Relaxed structures: MgTiZnGa

In MgTiZnGa, every Mg atom was replaced by Li, Al or In. Each began in the structure of MgTiZnGa, and the atoms and the lattice relaxed within its symmetry.

MgTiZnGa (Pmmm), relaxed in AM05 (VASP):
{"group": "Pmmm", "cell": {"a": 3.8, "b": 3.993, "c": 4.156}, "sites": [["Ga", "1d", 0.5, 0, 0.5], ["Mg", "1a", 0, 0, 0], ["Ti", "1g", 0, 0.5, 0.5], ["Zn", "1f", 0.5, 0.5, 0]]}

MgTiZnGa (Pmmm), relaxed in r2SCAN+D3(BJ)-ATM (our DFT code):
{"group": "Pmmm", "cell": {"a": 3.808, "b": 3.992, "c": 4.151}, "sites": [["Ga", "1d", 0.5, 0, 0.5], ["Mg", "1a", 0, 0, 0], ["Ti", "1g", 0, 0.5, 0.5], ["Zn", "1f", 0.5, 0.5, 0]]}

MgTiZnGa (Pmmm), relaxed in mBEEF (VASP):
{"group": "Pmmm", "cell": {"a": 3.832, "b": 4.009, "c": 4.175}, "sites": [["Ga", "1d", 0.5, 0, 0.5], ["Mg", "1a", 0, 0, 0], ["Ti", "1g", 0, 0.5, 0.5], ["Zn", "1f", 0.5, 0.5, 0]]}

MgTiZnGa (Pmmm), relaxed in HSE06 (our DFT code):
{"group": "Pmmm", "cell": {"a": 3.85, "b": 4.003, "c": 4.197}, "sites": [["Ga", "1d", 0.5, 0, 0.5], ["Mg", "1a", 0, 0, 0], ["Ti", "1g", 0, 0.5, 0.5], ["Zn", "1f", 0.5, 0.5, 0]]}

MgTiZnGa (Pmmm), relaxed in HSEsol (our DFT code):
{"group": "Pmmm", "cell": {"a": 3.814, "b": 3.965, "c": 4.151}, "sites": [["Ga", "1d", 0.5, 0, 0.5], ["Mg", "1a", 0, 0, 0], ["Ti", "1g", 0, 0.5, 0.5], ["Zn", "1f", 0.5, 0.5, 0]]}

MgTiZnGa (Pmmm), relaxed in vdW-DF-cx (SIESTA):
{"group": "Pmmm", "cell": {"a": 3.827, "b": 4.008, "c": 4.172}, "sites": [["Ga", "1d", 0.5, 0, 0.5], ["Mg", "1a", 0, 0, 0], ["Ti", "1g", 0, 0.5, 0.5], ["Zn", "1f", 0.5, 0.5, 0]]}

LiTiZnGa (Pmmm), relaxed in PBEsol (our DFT code):
{"group": "Pmmm", "cell": {"a": 3.079, "b": 4.329, "c": 4.422}, "sites": [["Ga", "1d", 0.5, 0, 0.5], ["Li", "1a", 0, 0, 0], ["Ti", "1g", 0, 0.5, 0.5], ["Zn", "1f", 0.5, 0.5, 0]]}

LiTiZnGa (Pmmm), relaxed in AM05 (VASP):
{"group": "Pmmm", "cell": {"a": 3.084, "b": 4.331, "c": 4.426}, "sites": [["Ga", "1d", 0.5, 0, 0.5], ["Li", "1a", 0, 0, 0], ["Ti", "1g", 0, 0.5, 0.5], ["Zn", "1f", 0.5, 0.5, 0]]}

LiTiZnGa (Pmmm), relaxed in r2SCAN+D3(BJ)-ATM (our DFT code):
{"group": "Pmmm", "cell": {"a": 3.076, "b": 4.343, "c": 4.436}, "sites": [["Ga", "1d", 0.5, 0, 0.5], ["Li", "1a", 0, 0, 0], ["Ti", "1g", 0, 0.5, 0.5], ["Zn", "1f", 0.5, 0.5, 0]]}

LiTiZnGa (Pmmm), relaxed in HSE06 (our DFT code):
{"group": "Pmmm", "cell": {"a": 3.094, "b": 4.367, "c": 4.487}, "sites": [["Ga", "1d", 0.5, 0, 0.5], ["Li", "1a", 0, 0, 0], ["Ti", "1g", 0, 0.5, 0.5], ["Zn", "1f", 0.5, 0.5, 0]]}

LiTiZnGa (Pmmm), relaxed in HSEsol (our DFT code):
{"group": "Pmmm", "cell": {"a": 3.113, "b": 4.278, "c": 4.405}, "sites": [["Ga", "1d", 0.5, 0, 0.5], ["Li", "1a", 0, 0, 0], ["Ti", "1g", 0, 0.5, 0.5], ["Zn", "1f", 0.5, 0.5, 0]]}

LiTiZnGa (Pmmm), relaxed in vdW-DF-cx (SIESTA):
{"group": "Pmmm", "cell": {"a": 3.066, "b": 4.37, "c": 4.456}, "sites": [["Ga", "1d", 0.5, 0, 0.5], ["Li", "1a", 0, 0, 0], ["Ti", "1g", 0, 0.5, 0.5], ["Zn", "1f", 0.5, 0.5, 0]]}

AlTiZnGa (Pmmm), relaxed in PBEsol (our DFT code):
{"group": "Pmmm", "cell": {"a": 3.843, "b": 3.888, "c": 3.931}, "sites": [["Al", "1a", 0, 0, 0], ["Ga", "1g", 0, 0.5, 0.5], ["Ti", "1d", 0.5, 0, 0.5], ["Zn", "1f", 0.5, 0.5, 0]]}

AlTiZnGa (Pmmm), relaxed in AM05 (VASP):
{"group": "Pmmm", "cell": {"a": 3.841, "b": 3.889, "c": 3.929}, "sites": [["Al", "1a", 0, 0, 0], ["Ga", "1g", 0, 0.5, 0.5], ["Ti", "1d", 0.5, 0, 0.5], ["Zn", "1f", 0.5, 0.5, 0]]}

AlTiZnGa (Pmmm), relaxed in r2SCAN+D3(BJ)-ATM (our DFT code):
{"group": "Pmmm", "cell": {"a": 3.846, "b": 3.892, "c": 3.929}, "sites": [["Al", "1a", 0, 0, 0], ["Ga", "1g", 0, 0.5, 0.5], ["Ti", "1d", 0.5, 0, 0.5], ["Zn", "1f", 0.5, 0.5, 0]]}

AlTiZnGa (Pmmm), relaxed in mBEEF (VASP):
{"group": "Pmmm", "cell": {"a": 3.865, "b": 3.89, "c": 3.954}, "sites": [["Al", "1a", 0, 0, 0], ["Ga", "1g", 0, 0.5, 0.5], ["Ti", "1d", 0.5, 0, 0.5], ["Zn", "1f", 0.5, 0.5, 0]]}

AlTiZnGa (Pmmm), relaxed in HSE06 (our DFT code):
{"group": "Pmmm", "cell": {"a": 3.874, "b": 3.929, "c": 3.952}, "sites": [["Al", "1a", 0, 0, 0], ["Ga", "1g", 0, 0.5, 0.5], ["Ti", "1d", 0.5, 0, 0.5], ["Zn", "1f", 0.5, 0.5, 0]]}

AlTiZnGa (Pmmm), relaxed in HSEsol (our DFT code):
{"group": "Pmmm", "cell": {"a": 3.839, "b": 3.891, "c": 3.917}, "sites": [["Al", "1a", 0, 0, 0], ["Ga", "1g", 0, 0.5, 0.5], ["Ti", "1d", 0.5, 0, 0.5], ["Zn", "1f", 0.5, 0.5, 0]]}

AlTiZnGa (Pmmm), relaxed in vdW-DF-cx (SIESTA):
{"group": "Pmmm", "cell": {"a": 3.864, "b": 3.902, "c": 3.948}, "sites": [["Al", "1a", 0, 0, 0], ["Ga", "1g", 0, 0.5, 0.5], ["Ti", "1d", 0.5, 0, 0.5], ["Zn", "1f", 0.5, 0.5, 0]]}

InTiZnGa (Pmmm), relaxed in PBEsol (our DFT code):
{"group": "Pmmm", "cell": {"a": 3.983, "b": 3.998, "c": 4.116}, "sites": [["Ga", "1g", 0, 0.5, 0.5], ["In", "1a", 0, 0, 0], ["Ti", "1d", 0.5, 0, 0.5], ["Zn", "1f", 0.5, 0.5, 0]]}

InTiZnGa (Pmmm), relaxed in AM05 (VASP):
{"group": "Pmmm", "cell": {"a": 3.981, "b": 3.998, "c": 4.114}, "sites": [["Ga", "1g", 0, 0.5, 0.5], ["In", "1a", 0, 0, 0], ["Ti", "1d", 0.5, 0, 0.5], ["Zn", "1f", 0.5, 0.5, 0]]}

InTiZnGa (Pmmm), relaxed in r2SCAN+D3(BJ)-ATM (our DFT code):
{"group": "Pmmm", "cell": {"a": 3.992, "b": 4.005, "c": 4.129}, "sites": [["Ga", "1g", 0, 0.5, 0.5], ["In", "1a", 0, 0, 0], ["Ti", "1d", 0.5, 0, 0.5], ["Zn", "1f", 0.5, 0.5, 0]]}

InTiZnGa (Pmmm), relaxed in mBEEF (VASP):
{"group": "Pmmm", "cell": {"a": 4.017, "b": 4.04, "c": 4.113}, "sites": [["Ga", "1g", 0, 0.5, 0.5], ["In", "1a", 0, 0, 0], ["Ti", "1d", 0.5, 0, 0.5], ["Zn", "1f", 0.5, 0.5, 0]]}

InTiZnGa (Pmmm), relaxed in HSE06 (our DFT code):
{"group": "Pmmm", "cell": {"a": 4.02, "b": 4.041, "c": 4.148}, "sites": [["Ga", "1g", 0, 0.5, 0.5], ["In", "1a", 0, 0, 0], ["Ti", "1d", 0.5, 0, 0.5], ["Zn", "1f", 0.5, 0.5, 0]]}

InTiZnGa (Pmmm), relaxed in HSEsol (our DFT code):
{"group": "Pmmm", "cell": {"a": 3.976, "b": 3.995, "c": 4.101}, "sites": [["Ga", "1g", 0, 0.5, 0.5], ["In", "1a", 0, 0, 0], ["Ti", "1d", 0.5, 0, 0.5], ["Zn", "1f", 0.5, 0.5, 0]]}

InTiZnGa (Pmmm), relaxed in vdW-DF-cx (SIESTA):
{"group": "Pmmm", "cell": {"a": 4.005, "b": 4.021, "c": 4.133}, "sites": [["Ga", "1g", 0, 0.5, 0.5], ["In", "1a", 0, 0, 0], ["Ti", "1d", 0.5, 0, 0.5], ["Zn", "1f", 0.5, 0.5, 0]]}

LiTiZnGa (Pmmm), held on the lattice of MgTiZnGa, relaxed in r2SCAN (our DFT code):
{"group": "Pmmm", "cell": {"a": 3.823, "b": 4.011, "c": 4.173}, "sites": [["Ga", "1d", 0.5, 0, 0.5], ["Li", "1a", 0, 0, 0], ["Ti", "1g", 0, 0.5, 0.5], ["Zn", "1f", 0.5, 0.5, 0]]}

LiTiZnGa (Pmmm), held on the lattice of MgTiZnGa, relaxed in PBEsol (our DFT code):
{"group": "Pmmm", "cell": {"a": 3.795, "b": 3.992, "c": 4.156}, "sites": [["Ga", "1d", 0.5, 0, 0.5], ["Li", "1a", 0, 0, 0], ["Ti", "1g", 0, 0.5, 0.5], ["Zn", "1f", 0.5, 0.5, 0]]}

LiTiZnGa (Pmmm), held on the lattice of MgTiZnGa, relaxed in AM05 (VASP):
{"group": "Pmmm", "cell": {"a": 3.8, "b": 3.993, "c": 4.156}, "sites": [["Ga", "1d", 0.5, 0, 0.5], ["Li", "1a", 0, 0, 0], ["Ti", "1g", 0, 0.5, 0.5], ["Zn", "1f", 0.5, 0.5, 0]]}

LiTiZnGa (Pmmm), held on the lattice of MgTiZnGa, relaxed in r2SCAN+D3(BJ)-ATM (our DFT code):
{"group": "Pmmm", "cell": {"a": 3.808, "b": 3.992, "c": 4.151}, "sites": [["Ga", "1d", 0.5, 0, 0.5], ["Li", "1a", 0, 0, 0], ["Ti", "1g", 0, 0.5, 0.5], ["Zn", "1f", 0.5, 0.5, 0]]}

LiTiZnGa (Pmmm), held on the lattice of MgTiZnGa, relaxed in mBEEF (VASP):
{"group": "Pmmm", "cell": {"a": 3.831, "b": 4.01, "c": 4.176}, "sites": [["Ga", "1d", 0.5, 0, 0.5], ["Li", "1a", 0, 0, 0], ["Ti", "1g", 0, 0.5, 0.5], ["Zn", "1f", 0.5, 0.5, 0]]}

LiTiZnGa (Pmmm), held on the lattice of MgTiZnGa, relaxed in HSE06 (our DFT code):
{"group": "Pmmm", "cell": {"a": 3.85, "b": 4.003, "c": 4.197}, "sites": [["Ga", "1d", 0.5, 0, 0.5], ["Li", "1a", 0, 0, 0], ["Ti", "1g", 0, 0.5, 0.5], ["Zn", "1f", 0.5, 0.5, 0]]}

LiTiZnGa (Pmmm), held on the lattice of MgTiZnGa, relaxed in HSEsol (our DFT code):
{"group": "Pmmm", "cell": {"a": 3.814, "b": 3.964, "c": 4.151}, "sites": [["Ga", "1d", 0.5, 0, 0.5], ["Li", "1a", 0, 0, 0], ["Ti", "1g", 0, 0.5, 0.5], ["Zn", "1f", 0.5, 0.5, 0]]}

LiTiZnGa (Pmmm), held on the lattice of MgTiZnGa, relaxed in vdW-DF-cx (SIESTA):
{"group": "Pmmm", "cell": {"a": 3.827, "b": 4.008, "c": 4.172}, "sites": [["Ga", "1d", 0.5, 0, 0.5], ["Li", "1a", 0, 0, 0], ["Ti", "1g", 0, 0.5, 0.5], ["Zn", "1f", 0.5, 0.5, 0]]}
